Relaxed structures: Ag3Sn

The outermost plane of Ag on both faces of a (100) film of Ag3Sn was replaced by Ni, Cu or Pd. The film has 12 atoms in its cell. They relaxed, at the in-plane lattice that an earlier step gave it.

A (100) film of Ag3Sn, about 7 Å thick, with Ni for the outermost Ag, relaxed in PBEsol (VASP):
12
Lattice="5.9176 0 0 0 5.1463 0 0 0 18.0005" pbc="T T F"
Sn 2.959 3.227 6.683
Ni 1.271 1.031 6.989
Ni 4.646 1.031 6.989
Ni 0 3.292 6.992
Ag 2.959 1.57 9
Sn 0 1.773 9
Ag 1.499 4.33 9
Ag 4.418 4.33 9
Ni 1.271 1.031 11.011
Ni 4.646 1.031 11.011
Ni 0 3.292 11.009
Sn 2.959 3.227 11.318
